Relaxed structures: InP

Films of InP with (001) faces were cut to different thicknesses. Each has the bulk's composition, and bare surfaces. The in-plane lattice was held at the bulk's, and all atoms relaxed.

InP (P42/mnm), relaxed in r2SCAN+D3(BJ):
{"group": "P4_2/mnm", "cell": {"a": 7.164, "c": 4.174}, "sites": [["In", "4f", 0.1777, 0.1777, 0], ["P", "4g", 0.182, 0.818, 0]]}

The (001) surface of InP (P42/mnm), 6.2 Å film, relaxed in HSE06:
12
Lattice="7.2001 0 0 0 7.2001 0 0 0 17.1632" pbc="T T F"
P 2.226 2.226 6.305
P 4.974 4.974 6.305
In 4.686 2.514 6.841
In 2.514 4.686 6.841
P 5.977 1.223 8.582
In 1.413 1.413 8.582
In 5.787 5.787 8.582
P 1.223 5.977 8.582
In 4.686 2.514 10.322
In 2.514 4.686 10.322
P 2.226 2.226 10.858
P 4.974 4.974 10.858

The (001) surface of InP (P42/mnm), 6.2 Å film, relaxed in PBEsol:
12
Lattice="7.1743 0 0 0 7.1743 0 0 0 17.1632" pbc="T T F"
P 2.21 2.21 6.297
P 4.964 4.964 6.297
In 4.667 2.507 6.858
In 2.507 4.667 6.858
P 5.968 1.207 8.582
In 1.421 1.421 8.582
In 5.754 5.754 8.582
P 1.207 5.968 8.582
In 4.667 2.507 10.305
In 2.507 4.667 10.305
P 2.21 2.21 10.867
P 4.964 4.964 10.867

The (001) surface of InP (P42/mnm), 6.2 Å film, relaxed in r2SCAN:
12
Lattice="7.2023 0 0 0 7.2023 0 0 0 17.1632" pbc="T T F"
P 2.219 2.219 6.297
P 4.983 4.983 6.297
In 4.685 2.517 6.833
In 2.517 4.685 6.833
P 5.974 1.228 8.582
In 1.411 1.411 8.582
In 5.791 5.791 8.582
P 1.228 5.974 8.582
In 4.685 2.517 10.33
In 2.517 4.685 10.33
P 2.219 2.219 10.866
P 4.983 4.983 10.866

The (001) surface of InP (P42/mnm), 6.2 Å film, relaxed in r2SCAN+D3(BJ):
12
Lattice="7.1637 0 0 0 7.1637 0 0 0 17.1632" pbc="T T F"
P 2.199 2.199 6.291
P 4.965 4.965 6.291
In 4.663 2.5 6.826
In 2.5 4.663 6.826
P 5.94 1.223 8.582
In 1.407 1.407 8.582
In 5.756 5.756 8.582
P 1.223 5.94 8.582
In 4.663 2.5 10.338
In 2.5 4.663 10.338
P 2.199 2.199 10.872
P 4.965 4.965 10.872

The (001) surface of InP (P42/mnm), 10.4 Å film, relaxed in HSE06:
20
Lattice="7.2001 0 0 0 7.2001 0 0 0 21.3265" pbc="T T F"
P 2.239 2.239 6.298
P 4.961 4.961 6.298
In 4.677 2.523 6.9
In 2.523 4.677 6.9
In 1.351 1.351 8.486
In 5.849 5.849 8.486
P 5.951 1.249 8.601
P 1.249 5.951 8.601
P 2.295 2.295 10.663
In 4.885 2.316 10.663
In 2.316 4.885 10.663
P 4.905 4.905 10.663
P 5.951 1.249 12.726
P 1.249 5.951 12.726
In 1.351 1.351 12.841
In 5.849 5.849 12.841
In 4.677 2.523 14.426
In 2.523 4.677 14.426
P 2.239 2.239 15.029
P 4.961 4.961 15.029

The (001) surface of InP (P42/mnm), 10.4 Å film, relaxed in PBEsol:
20
Lattice="7.1743 0 0 0 7.1743 0 0 0 21.3265" pbc="T T F"
P 2.225 2.225 6.3
P 4.95 4.95 6.3
In 4.656 2.518 6.93
In 2.518 4.656 6.93
In 1.353 1.353 8.493
In 5.821 5.821 8.493
P 5.938 1.236 8.614
P 1.236 5.938 8.614
P 2.288 2.288 10.663
In 4.868 2.306 10.663
In 2.306 4.868 10.663
P 4.886 4.886 10.663
P 5.938 1.236 12.713
P 1.236 5.938 12.713
In 1.353 1.353 12.833
In 5.821 5.821 12.833
In 4.656 2.518 14.397
In 2.518 4.656 14.397
P 2.225 2.225 15.027
P 4.95 4.95 15.027

The (001) surface of InP (P42/mnm), 10.4 Å film, relaxed in r2SCAN:
20
Lattice="7.2023 0 0 0 7.2023 0 0 0 21.3265" pbc="T T F"
P 2.232 2.232 6.286
P 4.97 4.97 6.286
In 4.675 2.527 6.889
In 2.527 4.675 6.889
In 1.349 1.349 8.482
In 5.853 5.853 8.482
P 5.948 1.254 8.597
P 1.254 5.948 8.597
P 2.29 2.29 10.663
In 4.883 2.319 10.663
In 2.319 4.883 10.663
P 4.912 4.912 10.663
P 5.948 1.254 12.729
P 1.254 5.948 12.729
In 1.349 1.349 12.845
In 5.853 5.853 12.845
In 4.675 2.527 14.437
In 2.527 4.675 14.437
P 2.232 2.232 15.041
P 4.97 4.97 15.041

The (001) surface of InP (P42/mnm), 10.4 Å film, relaxed in r2SCAN+D3(BJ):
20
Lattice="7.1637 0 0 0 7.1637 0 0 0 21.3265" pbc="T T F"
P 2.212 2.212 6.283
P 4.951 4.951 6.283
In 4.653 2.51 6.884
In 2.51 4.653 6.884
In 1.344 1.344 8.484
In 5.82 5.82 8.484
P 5.913 1.25 8.602
P 1.25 5.913 8.602
P 2.274 2.274 10.663
In 4.857 2.307 10.663
In 2.307 4.857 10.663
P 4.89 4.89 10.663
P 5.913 1.25 12.725
P 1.25 5.913 12.725
In 1.344 1.344 12.842
In 5.82 5.82 12.842
In 4.653 2.51 14.442
In 2.51 4.653 14.442
P 2.212 2.212 15.044
P 4.951 4.951 15.044

The (001) surface of InP (P42/mnm), 14.6 Å film, relaxed in HSE06:
28
Lattice="7.2001 0 0 0 7.2001 0 0 0 25.4897" pbc="T T F"
P 2.241 2.241 6.288
P 4.96 4.96 6.288
In 4.677 2.523 6.897
In 2.523 4.677 6.897
In 1.346 1.346 8.469
In 5.854 5.854 8.469
P 5.948 1.252 8.603
P 1.252 5.948 8.603
P 2.294 2.294 10.643
P 4.906 4.906 10.643
In 4.88 2.32 10.673
In 2.32 4.88 10.673
In 1.289 1.289 12.745
P 5.904 1.296 12.745
P 1.296 5.904 12.745
In 5.911 5.911 12.745
P 2.294 2.294 14.846
In 4.88 2.32 14.817
In 2.32 4.88 14.817
P 4.906 4.906 14.846
P 5.948 1.252 16.887
P 1.252 5.948 16.887
In 1.346 1.346 17.021
In 5.854 5.854 17.021
In 4.677 2.523 18.593
In 2.523 4.677 18.593
P 2.241 2.241 19.202
P 4.96 4.96 19.202

The (001) surface of InP (P42/mnm), 14.6 Å film, relaxed in PBEsol:
28
Lattice="7.1743 0 0 0 7.1743 0 0 0 25.4897" pbc="T T F"
P 2.227 2.227 6.3
P 4.948 4.948 6.3
In 4.657 2.517 6.935
In 2.517 4.657 6.935
In 1.348 1.348 8.485
In 5.827 5.827 8.485
P 5.934 1.24 8.625
P 1.24 5.934 8.625
P 2.288 2.288 10.652
In 4.864 2.31 10.679
In 2.31 4.864 10.679
P 4.887 4.887 10.652
In 1.286 1.286 12.745
P 5.884 1.29 12.745
P 1.29 5.884 12.745
In 5.888 5.888 12.745
P 2.288 2.288 14.838
In 4.864 2.31 14.81
In 2.31 4.864 14.81
P 4.887 4.887 14.838
P 5.934 1.24 16.865
P 1.24 5.934 16.865
In 1.348 1.348 17.005
In 5.827 5.827 17.005
In 4.657 2.517 18.555
In 2.517 4.657 18.555
P 2.227 2.227 19.19
P 4.948 4.948 19.19

The (001) surface of InP (P42/mnm), 14.6 Å film, relaxed in r2SCAN:
28
Lattice="7.2023 0 0 0 7.2023 0 0 0 25.4897" pbc="T T F"
P 2.234 2.234 6.273
P 4.968 4.968 6.273
In 4.676 2.526 6.882
In 2.526 4.676 6.882
In 1.344 1.344 8.461
In 5.859 5.859 8.461
P 5.944 1.258 8.596
P 1.258 5.944 8.596
P 2.29 2.29 10.639
P 4.912 4.912 10.639
In 4.879 2.323 10.669
In 2.323 4.879 10.669
In 1.288 1.288 12.745
P 5.901 1.301 12.745
P 1.301 5.901 12.745
In 5.915 5.915 12.745
In 4.879 2.323 14.82
In 2.323 4.879 14.82
P 2.29 2.29 14.85
P 4.912 4.912 14.85
P 5.944 1.258 16.894
P 1.258 5.944 16.894
In 1.344 1.344 17.029
In 5.859 5.859 17.029
In 4.676 2.526 18.608
In 2.526 4.676 18.608
P 2.234 2.234 19.217
P 4.968 4.968 19.217

The (001) surface of InP (P42/mnm), 14.6 Å film, relaxed in r2SCAN+D3(BJ):
28
Lattice="7.1637 0 0 0 7.1637 0 0 0 25.4897" pbc="T T F"
P 2.214 2.214 6.275
P 4.949 4.949 6.275
In 4.654 2.509 6.883
In 2.509 4.654 6.883
In 1.339 1.339 8.469
In 5.825 5.825 8.469
P 5.91 1.254 8.606
P 1.254 5.91 8.606
P 2.274 2.274 10.644
P 4.889 4.889 10.644
In 4.853 2.311 10.674
In 2.311 4.853 10.674
In 1.281 1.281 12.745
P 5.866 1.297 12.745
P 1.297 5.866 12.745
In 5.883 5.883 12.745
P 2.274 2.274 14.846
In 4.853 2.311 14.815
In 2.311 4.853 14.815
P 4.889 4.889 14.846
P 5.91 1.254 16.883
P 1.254 5.91 16.883
In 1.339 1.339 17.021
In 5.825 5.825 17.021
In 4.654 2.509 18.607
In 2.509 4.654 18.607
P 2.214 2.214 19.215
P 4.949 4.949 19.215

The (001) surface of InP (P42/mnm), 18.7 Å film, relaxed in HSE06:
36
Lattice="7.2001 0 0 0 7.2001 0 0 0 29.653" pbc="T T F"
P 2.241 2.241 6.28
P 4.959 4.959 6.28
In 4.677 2.523 6.89
In 2.523 4.677 6.89
In 1.345 1.345 8.459
In 5.855 5.855 8.459
P 5.948 1.252 8.597
P 1.252 5.948 8.597
P 2.295 2.295 10.633
P 4.905 4.905 10.633
In 4.882 2.318 10.669
In 2.318 4.882 10.669
In 1.285 1.285 12.727
P 5.9 1.3 12.746
P 1.3 5.9 12.746
In 5.915 5.915 12.727
P 2.294 2.294 14.826
In 4.877 2.323 14.826
In 2.323 4.877 14.826
P 4.906 4.906 14.826
In 1.285 1.285 16.926
P 5.9 1.3 16.907
P 1.3 5.9 16.907
In 5.915 5.915 16.926
P 2.295 2.295 19.02
In 4.882 2.318 18.984
In 2.318 4.882 18.984
P 4.905 4.905 19.02
P 5.948 1.252 21.056
P 1.252 5.948 21.056
In 1.345 1.345 21.193
In 5.855 5.855 21.193
In 4.677 2.523 22.763
In 2.523 4.677 22.763
P 2.241 2.241 23.373
P 4.959 4.959 23.373

The (001) surface of InP (P42/mnm), 18.7 Å film, relaxed in PBEsol:
36
Lattice="7.1743 0 0 0 7.1743 0 0 0 29.653" pbc="T T F"
P 2.227 2.227 6.3
P 4.947 4.947 6.3
In 4.657 2.517 6.936
In 2.517 4.657 6.936
In 1.347 1.347 8.484
In 5.827 5.827 8.484
P 5.934 1.24 8.627
P 1.24 5.934 8.627
P 2.289 2.289 10.65
In 4.865 2.309 10.684
In 2.309 4.865 10.684
P 4.885 4.885 10.65
In 1.282 1.282 12.735
In 5.892 5.892 12.735
P 5.881 1.293 12.755
P 1.293 5.881 12.755
P 2.288 2.288 14.826
In 4.861 2.313 14.826
In 2.313 4.861 14.826
P 4.887 4.887 14.826
In 1.282 1.282 16.918
P 5.881 1.293 16.898
P 1.293 5.881 16.898
In 5.892 5.892 16.918
P 2.289 2.289 19.003
In 4.865 2.309 18.969
In 2.309 4.865 18.969
P 4.885 4.885 19.003
P 5.934 1.24 21.026
P 1.24 5.934 21.026
In 1.347 1.347 21.169
In 5.827 5.827 21.169
In 4.657 2.517 22.717
In 2.517 4.657 22.717
P 2.227 2.227 23.353
P 4.947 4.947 23.353

The (001) surface of InP (P42/mnm), 18.7 Å film, relaxed in r2SCAN:
36
Lattice="7.2023 0 0 0 7.2023 0 0 0 29.653" pbc="T T F"
P 2.234 2.234 6.261
P 4.968 4.968 6.261
In 4.676 2.526 6.872
In 2.526 4.676 6.872
In 1.343 1.343 8.448
In 5.859 5.859 8.448
P 5.944 1.258 8.586
P 1.258 5.944 8.586
P 2.291 2.291 10.626
P 4.911 4.911 10.626
In 4.88 2.322 10.662
In 2.322 4.88 10.662
In 1.284 1.284 12.723
P 5.897 1.305 12.742
P 1.305 5.897 12.742
In 5.919 5.919 12.723
P 2.29 2.29 14.826
In 4.877 2.326 14.826
In 2.326 4.877 14.826
P 4.912 4.912 14.826
In 1.284 1.284 16.93
P 5.897 1.305 16.911
P 1.305 5.897 16.911
In 5.919 5.919 16.93
P 2.291 2.291 19.027
In 4.88 2.322 18.991
In 2.322 4.88 18.991
P 4.911 4.911 19.027
P 5.944 1.258 21.067
P 1.258 5.944 21.067
In 1.343 1.343 21.205
In 5.859 5.859 21.205
In 4.676 2.526 22.781
In 2.526 4.676 22.781
P 2.234 2.234 23.392
P 4.968 4.968 23.392

The (001) surface of InP (P42/mnm), 18.7 Å film, relaxed in r2SCAN+D3(BJ):
36
Lattice="7.1637 0 0 0 7.1637 0 0 0 29.653" pbc="T T F"
P 2.215 2.215 6.269
P 4.949 4.949 6.269
In 4.654 2.509 6.879
In 2.509 4.654 6.879
In 1.338 1.338 8.462
In 5.826 5.826 8.462
P 5.91 1.254 8.603
P 1.254 5.91 8.603
P 2.275 2.275 10.636
P 4.888 4.888 10.636
In 4.855 2.309 10.673
In 2.309 4.855 10.673
In 1.277 1.277 12.729
P 5.863 1.301 12.748
P 1.301 5.863 12.748
In 5.887 5.887 12.729
P 2.275 2.275 14.826
In 4.851 2.313 14.826
In 2.313 4.851 14.826
P 4.889 4.889 14.826
In 1.277 1.277 16.924
P 5.863 1.301 16.905
P 1.301 5.863 16.905
In 5.887 5.887 16.924
P 2.275 2.275 19.017
In 4.855 2.309 18.98
In 2.309 4.855 18.98
P 4.888 4.888 19.017
P 5.91 1.254 21.05
P 1.254 5.91 21.05
In 1.338 1.338 21.191
In 5.826 5.826 21.191
In 4.654 2.509 22.774
In 2.509 4.654 22.774
P 2.215 2.215 23.384
P 4.949 4.949 23.384
